Relaxed structures: MoFeNi14

One point defect at a time was put into MoFeNi14: Ni vacancy (site 1 of 5); Fe-on-Ni antisite (site 4 of 5); Ni vacancy (site 5 of 5). The perfect cell has 32 atoms. Its lattice was held, and the atoms relaxed.

MoFeNi14 (P4/mmm), spin-polarized, relaxed in PBEsol:
{"group": "P4/mmm", "cell": {"a": 4.96, "c": 6.968}, "sites": [["Fe", "1c", 0.5, 0.5, 0], ["Mo", "1a", 0, 0, 0], ["Ni", "1b", 0, 0, 0.5], ["Ni", "1d", 0.5, 0.5, 0.5], ["Ni", "2e", 0, 0.5, 0.5], ["Ni", "2f", 0, 0.5, 0], ["Ni", "8r", 0.2516, 0.2516, 0.2518]]}

MoFeNi14 (P4/mmm), spin-polarized, relaxed in r2SCAN (doubtful):
{"group": "P4/mmm", "cell": {"a": 4.987, "c": 7.005}, "sites": [["Fe", "1c", 0.5, 0.5, 0], ["Mo", "1a", 0, 0, 0], ["Ni", "1b", 0, 0, 0.5], ["Ni", "1d", 0.5, 0.5, 0.5], ["Ni", "2e", 0, 0.5, 0.5], ["Ni", "2f", 0, 0.5, 0], ["Ni", "8r", 0.2515, 0.2515, 0.2534]]}

A neutral Ni vacancy (site 1 of 5) in MoFeNi14 (P4/mmm), 32-atom cell, spin-polarized, relaxed in PBEsol:
{"group": "I4/mmm", "cell": {"a": 7.015, "c": 13.936}, "sites": [["Fe", "4d", 0, 0.5, 0.25], ["Mo", "4e", 0, 0, 0.2493], ["Ni", "2b", 0, 0, 0.5], ["Ni", "4c", 0, 0.5, 0], ["Ni", "8f", 0.25, 0.25, 0.25], ["Ni", "8h", 0.2494, 0.2494, 0.5], ["Ni", "16n", 0, 0.2487, 0.1218], ["Ni", "16n", 0, 0.2525, 0.376]]}

A neutral Ni vacancy (site 1 of 5) in MoFeNi14 (P4/mmm), 32-atom cell, spin-polarized, relaxed in r2SCAN:
{"group": "I4/mmm", "cell": {"a": 7.053, "c": 14.01}, "sites": [["Fe", "4d", 0, 0.5, 0.25], ["Mo", "4e", 0, 0, 0.2496], ["Ni", "2b", 0, 0, 0.5], ["Ni", "4c", 0, 0.5, 0], ["Ni", "8f", 0.25, 0.25, 0.25], ["Ni", "8h", 0.2499, 0.2499, 0], ["Ni", "16n", 0, 0.2479, 0.121], ["Ni", "16n", 0, 0.2522, 0.3767]]}

A neutral Fe-on-Ni antisite (site 4 of 5) in MoFeNi14 (P4/mmm), 32-atom cell, spin-polarized, relaxed in PBEsol:
{"group": "Fmmm", "cell": {"a": 9.921, "b": 9.921, "c": 13.936}, "sites": [["Fe", "4a", 0, 0, 0], ["Fe", "8h", 0, 0.2499, 0], ["Mo", "8g", 0.2492, 0, 0], ["Ni", "4b", 0, 0, 0.5], ["Ni", "8c", 0, 0.25, 0.25], ["Ni", "8d", 0.25, 0, 0.25], ["Ni", "8e", 0.25, 0.25, 0], ["Ni", "8f", 0.25, 0.25, 0.25], ["Ni", "8i", 0, 0, 0.2506], ["Ni", "32p", 0.1237, 0.1256, 0.1262], ["Ni", "32p", 0.1244, 0.1261, 0.3739]]}

A neutral Fe-on-Ni antisite (site 4 of 5) in MoFeNi14 (P4/mmm), 32-atom cell, spin-polarized, relaxed in r2SCAN (doubtful):
{"group": "Fmmm", "cell": {"a": 9.974, "b": 9.974, "c": 14.01}, "sites": [["Fe", "4a", 0, 0, 0], ["Fe", "8h", 0, 0.2468, 0.5], ["Mo", "8g", 0.2477, 0, 0.5], ["Ni", "4b", 0, 0, 0.5], ["Ni", "8c", 0, 0.25, 0.25], ["Ni", "8d", 0.25, 0, 0.25], ["Ni", "8e", 0.25, 0.25, 0], ["Ni", "8f", 0.25, 0.25, 0.25], ["Ni", "8i", 0, 0, 0.25], ["Ni", "32p", 0.1228, 0.1259, 0.1267], ["Ni", "32p", 0.1242, 0.1256, 0.3729]]}

A neutral Ni vacancy (site 5 of 5) in MoFeNi14 (P4/mmm), 32-atom cell, spin-polarized, relaxed in PBEsol:
31
Lattice="-4.9604 4.9604 0 -4.9604 -4.9604 0 4.9604 0 6.968" pbc="T T T"
Fe -2.511 -2.511 0.045
Ni -2.472 -0.011 0.003
Ni -4.971 2.488 0.003
Mo -4.921 -4.921 0.071
Ni -6.209 -1.249 1.743
Ni -3.718 -1.27 1.755
Ni -1.25 -1.25 1.768
Ni -6.23 1.243 1.755
Ni -3.713 1.247 1.754
Ni -1.233 1.255 1.758
Ni -3.705 3.728 1.758
Ni -2.516 -2.516 3.445
Ni 0.029 0.029 3.445
Ni -4.963 -2.483 3.471
Ni -7.443 -0.003 3.471
Ni -4.965 -0.005 3.48
Ni -2.479 -0.002 3.477
Ni -4.962 2.482 3.477
Ni -2.472 2.488 3.492
Ni -1.245 -3.713 5.211
Ni -3.713 -1.245 5.211
Ni -1.25 -1.25 5.188
Ni 1.249 -1.247 5.214
Ni -3.715 1.246 5.218
Ni -1.247 1.249 5.214
Ni 1.249 1.249 5.202
Ni -1.232 3.728 5.252
Ni -0.003 -2.485 6.963
Ni -2.485 -0.003 6.963
Mo 0.006 0.006 6.965
Fe 2.477 2.477 6.958

A neutral Ni vacancy (site 5 of 5) in MoFeNi14 (P4/mmm), 32-atom cell, spin-polarized, relaxed in r2SCAN (doubtful):
31
Lattice="-4.9871 4.9871 0 -4.9871 -4.9871 0 4.9871 0 7.0049" pbc="T T T"
Ni -2.485 -0.011 0
Ni -4.999 2.502 0
Mo -4.951 -4.951 0.068
Fe -2.526 -2.526 0.064
Ni -6.238 -1.251 1.782
Ni -3.743 -1.265 1.773
Ni -1.259 -1.259 1.792
Ni -6.252 1.244 1.773
Ni -3.731 1.256 1.767
Ni -1.251 1.26 1.782
Ni -3.727 3.736 1.782
Ni -2.534 -2.534 3.456
Ni 0 -2.49 3.5
Ni -4.987 0 3.507
Ni -2.49 0 3.5
Ni 0.037 0.037 3.453
Ni -2.491 2.496 3.513
Ni -0.009 2.492 3.487
Ni -2.495 4.978 3.487
Ni -1.247 -3.726 5.234
Ni -1.253 -1.253 5.199
Ni 1.256 -1.257 5.231
Ni -3.726 -1.247 5.234
Ni -3.737 1.25 5.23
Ni -1.257 1.256 5.231
Ni 1.255 1.255 5.212
Ni -1.241 3.746 5.266
Fe -2.497 -2.497 6.989
Ni 0 -2.495 7.004
Ni -2.495 0 7.004
Mo 0 0 6.993
